Relaxed structures: Sc6GeS5

In Sc6GeS5, a fraction x of the S atoms was replaced by Te. Every composition used one cell of 12 atoms with 5 of these sites, and the atoms and the lattice relaxed.

Sc6GeS5 (C2/m), relaxed in PBEsol:
{"group": "C2/m", "cell": {"a": 6.369, "b": 11.032, "c": 6.368, "beta": 109.42}, "sites": [["Ge", "2a", 0, 0, 0], ["S", "2d", 0, 0.5, 0.5], ["S", "4g", 0, 0.3332, 0], ["S", "4h", 0, 0.1662, 0.5], ["Sc", "4i", 0.2479, 0.5, 0.2505], ["Sc", "8j", 0.2485, 0.3324, 0.7482]]}

Sc6GeS5 (C2/m), relaxed in HISS:
{"group": "C2/m", "cell": {"a": 6.418, "b": 11.124, "c": 6.421, "beta": 109.42}, "sites": [["Ge", "2a", 0, 0, 0], ["S", "2d", 0, 0.5, 0.5], ["S", "4g", 0, 0.3333, 0], ["S", "4h", 0, 0.168, 0.5], ["Sc", "4i", 0.2488, 0, 0.7519], ["Sc", "8j", 0.2484, 0.1657, 0.2488]]}

Sc6GeS5 (C2/m), relaxed in HSE06:
{"group": "C2/m", "cell": {"a": 6.425, "b": 11.134, "c": 6.428, "beta": 109.42}, "sites": [["Ge", "2a", 0, 0, 0], ["S", "2d", 0, 0.5, 0.5], ["S", "4g", 0, 0.3333, 0], ["S", "4h", 0, 0.1674, 0.5], ["Sc", "4i", 0.2498, 0, 0.7511], ["Sc", "8j", 0.2494, 0.1663, 0.2498]]}

Sc6GeTe2S3 (C2), relaxed in PBEsol:
{"group": "C2", "cell": {"a": 6.673, "b": 11.56, "c": 6.674, "beta": 110.64}, "sites": [["Ge", "2a", 0, 0.0076, 0], ["S", "2a", 0, 0.3265, 0], ["S", "2b", 0, 0.505, 0.5], ["S", "2b", 0, 0.8295, 0.5], ["Sc", "4c", 0.2444, 0.6699, 0.7443], ["Sc", "4c", 0.2482, 0.8552, 0.2547], ["Sc", "4c", 0.2486, 0.975, 0.755], ["Te", "2a", 0, 0.6659, 0], ["Te", "2b", 0, 0.1652, 0.5]]}

Sc6GeTe2S3 (C2), relaxed in HSE06:
{"group": "C2", "cell": {"a": 6.754, "b": 11.655, "c": 6.747, "beta": 110.86}, "sites": [["Ge", "2a", 0, 0.0073, 0], ["S", "2a", 0, 0.3276, 0], ["S", "2b", 0, 0.5041, 0.5], ["S", "2b", 0, 0.8289, 0.5], ["Sc", "4c", 0.2433, 0.9748, 0.7588], ["Sc", "4c", 0.2448, 0.856, 0.2545], ["Sc", "4c", 0.2472, 0.6693, 0.747], ["Te", "2a", 0, 0.6654, 0], ["Te", "2b", 0, 0.1664, 0.5]]}

Sc6GeTe3S2 (C2), relaxed in PBEsol:
{"group": "C2", "cell": {"a": 6.784, "b": 11.771, "c": 6.776, "beta": 109.83}, "sites": [["Ge", "2a", 0, 0.0097, 0], ["S", "2b", 0, 0.496, 0.5], ["S", "2b", 0, 0.8279, 0.5], ["Sc", "4c", 0.2241, 0.6538, 0.7231], ["Sc", "4c", 0.2277, 0.8579, 0.2626], ["Sc", "4c", 0.2279, 0.9876, 0.7343], ["Te", "2a", 0, 0.324, 0], ["Te", "2a", 0, 0.6661, 0], ["Te", "2b", 0, 0.1777, 0.5]]}

Sc6GeTe3S2 (C2), relaxed in HISS:
{"group": "C2", "cell": {"a": 6.871, "b": 11.949, "c": 6.809, "beta": 110.12}, "sites": [["Ge", "2a", 0, 0.0073, 0], ["S", "2b", 0, 0.4975, 0.5], ["S", "2b", 0, 0.8274, 0.5], ["Sc", "4c", 0.2204, 0.9891, 0.7391], ["Sc", "4c", 0.2277, 0.8594, 0.2631], ["Sc", "4c", 0.2325, 0.6493, 0.7304], ["Te", "2a", 0, 0.3271, 0], ["Te", "2a", 0, 0.6664, 0], ["Te", "2b", 0, 0.1788, 0.5]]}

Sc6GeTe3S2 (C2), relaxed in HSE06:
{"group": "C2", "cell": {"a": 6.867, "b": 11.939, "c": 6.817, "beta": 110.04}, "sites": [["Ge", "2a", 0, 0.0081, 0], ["S", "2b", 0, 0.497, 0.5], ["S", "2b", 0, 0.8274, 0.5], ["Sc", "4c", 0.2224, 0.9886, 0.7375], ["Sc", "4c", 0.2277, 0.8591, 0.263], ["Sc", "4c", 0.2297, 0.6505, 0.7278], ["Te", "2a", 0, 0.3262, 0], ["Te", "2a", 0, 0.6663, 0], ["Te", "2b", 0, 0.1786, 0.5]]}

Sc6GeTe4S (C2/m), relaxed in PBEsol:
{"group": "C2/m", "cell": {"a": 6.85, "b": 12.266, "c": 6.847, "beta": 109.89}, "sites": [["Ge", "2a", 0, 0, 0], ["S", "2d", 0, 0.5, 0.5], ["Sc", "4i", 0.2486, 0.5, 0.2442], ["Sc", "8j", 0.2426, 0.3622, 0.7433], ["Te", "4g", 0, 0.3223, 0], ["Te", "4h", 0, 0.1743, 0.5]]}

Sc6GeTe4S (C2/m), relaxed in HSE06:
{"group": "C2/m", "cell": {"a": 6.931, "b": 12.379, "c": 6.93, "beta": 110.09}, "sites": [["Ge", "2a", 0, 0, 0], ["S", "2d", 0, 0.5, 0.5], ["Sc", "4i", 0.2425, 0, 0.7625], ["Sc", "8j", 0.2444, 0.3631, 0.7449], ["Te", "4g", 0, 0.3243, 0], ["Te", "4h", 0, 0.1745, 0.5]]}

Sc6GeTe5 (C2/m), relaxed in PBEsol:
{"group": "C2/m", "cell": {"a": 7.052, "b": 12.212, "c": 7.046, "beta": 109.44}, "sites": [["Ge", "2a", 0, 0, 0], ["Sc", "4i", 0.2225, 0, 0.7607], ["Sc", "8j", 0.228, 0.1529, 0.2297], ["Te", "2d", 0, 0.5, 0.5], ["Te", "4g", 0, 0.336, 0], ["Te", "4h", 0, 0.1765, 0.5]]}

Sc6GeTe5 (C2/m), relaxed in HISS:
{"group": "C2/m", "cell": {"a": 7.125, "b": 12.345, "c": 7.118, "beta": 109.5}, "sites": [["Ge", "2a", 0, 0, 0], ["Sc", "4i", 0.2204, 0, 0.7666], ["Sc", "8j", 0.2255, 0.1503, 0.2281], ["Te", "2d", 0, 0.5, 0.5], ["Te", "4g", 0, 0.3349, 0], ["Te", "4h", 0, 0.1752, 0.5]]}

Sc6GeTe5 (C2/m), relaxed in HSE06:
{"group": "C2/m", "cell": {"a": 7.125, "b": 12.345, "c": 7.118, "beta": 109.47}, "sites": [["Ge", "2a", 0, 0, 0], ["Sc", "4i", 0.2211, 0, 0.7649], ["Sc", "8j", 0.2262, 0.151, 0.2285], ["Te", "2d", 0, 0.5, 0.5], ["Te", "4g", 0, 0.3352, 0], ["Te", "4h", 0, 0.1757, 0.5]]}
